Relaxed structures: ZnPbF6

Films of ZnPbF6 were cut with (10-10) or (11-20) faces. Each has the bulk's composition, and bare surfaces. The in-plane lattice was held at the bulk's, and all atoms relaxed.

ZnPbF6 (R-3), relaxed in HSE06:
{"group": "R-3", "cell": {"a": 5.433, "c": 14.191}, "sites": [["F", "18f", 0.0032, 0.3953, 0.2494], ["Pb", "3a", 0, 0, 0], ["Zn", "3b", 0, 0, 0.5]]}

The (10-10) surface of ZnPbF6 (R-3), 7.6 Å film, relaxed in r2SCAN:
40
Lattice="5.1719 0 0 0 14.3215 0 0 0 19.4111" pbc="T T F"
F 1.803 9.226 5.375
F 3.571 1.36 5.645
F 4.597 6.003 6.517
Zn 2.531 2.362 6.651
F 1.07 3.56 6.687
F 1.39 11.876 6.842
F 4.298 10.686 7.037
Pb 2.343 10.03 7.089
F 3.616 3.51 7.865
Pb 0.027 4.86 8.028
F 1.868 1.103 8.128
F 3.041 8.348 8.051
F 1.785 5.947 8.37
F 3.578 12.999 8.395
Zn 0.025 11.84 8.457
F 1.529 10.482 8.916
F 4.292 6.146 9.439
F 0.838 3.613 9.525
F 0.867 13.151 9.628
Pb 2.586 0 9.706
Zn 2.586 7.161 9.706
F 4.304 1.17 9.783
F 4.334 10.708 9.886
F 0.88 8.176 9.972
F 3.643 3.839 10.495
F 1.594 1.323 11.016
Zn 5.147 2.482 10.954
F 3.387 8.375 11.041
F 3.304 13.219 11.284
F 2.131 5.973 11.36
Pb 5.145 9.461 11.383
F 1.556 10.811 11.546
Pb 2.829 4.292 12.322
F 0.874 3.636 12.374
F 3.781 2.446 12.569
F 4.102 10.762 12.725
Zn 2.641 11.96 12.76
F 0.575 8.318 12.894
F 1.601 12.961 13.766
F 3.369 5.096 14.036

The (10-10) surface of ZnPbF6 (R-3), 7.6 Å film, relaxed in HSE06:
40
Lattice="5.4372 0 0 0 14.1788 0 0 0 19.4111" pbc="T T F"
F 2.072 9.16 5.261
F 3.591 1.466 5.366
F 5.021 5.991 6.413
Zn 2.716 2.424 6.557
F 1.191 3.568 6.714
F 1.375 11.695 6.734
Pb 2.46 9.954 7.005
F 4.382 10.658 7.032
F 3.89 3.541 7.737
Pb 0.049 4.851 7.956
F 3.102 8.279 7.981
F 2.194 1.135 8.099
F 1.77 5.914 8.435
Zn 0.019 11.695 8.424
F 3.811 12.886 8.484
F 1.562 10.334 8.796
F 4.431 6.09 9.272
F 0.996 13.066 9.422
F 0.737 3.594 9.482
Pb 2.719 0 9.706
Zn 2.719 7.089 9.706
F 4.701 10.585 9.929
F 4.441 1.112 9.989
F 1.006 8.089 10.139
F 3.875 3.844 10.615
F 1.626 1.293 10.927
Zn 5.418 2.484 10.988
F 3.667 8.264 10.976
F 3.243 13.044 11.312
F 2.335 5.9 11.431
Pb 5.389 9.328 11.455
F 1.548 10.638 11.674
F 1.055 3.521 12.379
Pb 2.977 4.225 12.406
F 4.062 2.484 12.677
F 4.246 10.611 12.697
Zn 2.721 11.755 12.854
F 0.416 8.187 12.998
F 1.846 12.713 14.045
F 3.365 5.019 14.15

The (11-20) surface of ZnPbF6 (R-3), 13.1 Å film, relaxed in r2SCAN:
40
Lattice="7.6451 -0.0804 0 -0.5895 5.5998 0 0 0 25.5034" pbc="T T F"
F 3.887 4.398 6.353
F 5.718 2.242 6.591
F 1.619 2.708 7.009
Pb 3.74 2.867 7.605
Zn 7.249 2.743 7.663
F -0.045 4.647 8.332
F 3.375 0.994 8.355
F 5.413 3.104 8.863
F 0.306 1.774 9.143
F 2.811 3.888 9.205
F 5.663 0.117 9.394
Zn 3.793 -0.027 10.118
Pb 6.992 5.489 10.124
F 1.903 0.027 10.783
F 4.102 1.699 11.064
F 6.735 3.703 11.128
F 3.882 4.554 11.75
F 7.014 0.951 11.825
F 1.574 2.797 12.041
Zn -0.295 2.8 12.752
Pb 3.528 2.76 12.752
F 5.481 2.723 13.462
F 0.041 4.568 13.679
F 3.173 0.966 13.754
F 0.321 1.816 14.376
F 2.953 3.82 14.44
F 5.152 5.492 14.721
Pb 0.064 0.03 15.38
Zn 3.262 5.547 15.385
F 1.392 5.402 16.109
F 4.245 1.632 16.299
F 6.749 3.745 16.36
F 1.643 2.415 16.64
F 3.68 4.526 17.148
F 7.101 0.872 17.172
Zn -0.193 2.776 17.84
Pb 3.316 2.652 17.899
F 5.437 2.812 18.494
F 1.338 3.277 18.913
F 3.169 1.122 19.15

The (11-20) surface of ZnPbF6 (R-3), 13.1 Å film, relaxed in PBEsol:
40
Lattice="7.7227 0.01 0 -0.529 5.6173 0 0 0 25.5034" pbc="T T F"
F 3.908 4.351 6.157
F 5.868 2.332 6.53
F 1.67 2.727 6.98
Pb 3.822 2.924 7.537
Zn 7.375 2.837 7.602
F 3.483 1.034 8.287
F -0.025 4.648 8.285
F 5.473 3.179 8.811
F 0.324 1.771 9.092
F 2.887 3.994 9.112
F 5.731 0.185 9.414
Zn 3.842 0.021 10.076
Pb 7.149 5.6 10.098
F 1.939 0.047 10.727
F 4.125 1.739 11.043
F 6.883 3.803 11.101
F 3.936 4.601 11.72
F 7.139 1.056 11.813
F 1.619 2.831 12.083
Zn -0.265 2.809 12.752
Pb 3.597 2.814 12.752
F 5.575 2.796 13.421
F 0.054 4.571 13.691
F 3.258 1.027 13.784
F 0.311 1.825 14.402
F 3.069 3.888 14.461
F 5.255 5.58 14.776
Pb 0.045 0.028 15.406
Zn 3.352 5.606 15.427
F 1.462 5.443 16.089
F 4.306 1.634 16.391
F 6.87 3.857 16.411
F 1.721 2.448 16.693
F 7.219 0.979 17.219
F 3.711 4.593 17.217
Zn -0.182 2.791 17.901
Pb 3.371 2.704 17.966
F 5.523 2.9 18.523
F 1.325 3.295 18.973
F 3.285 1.276 19.346
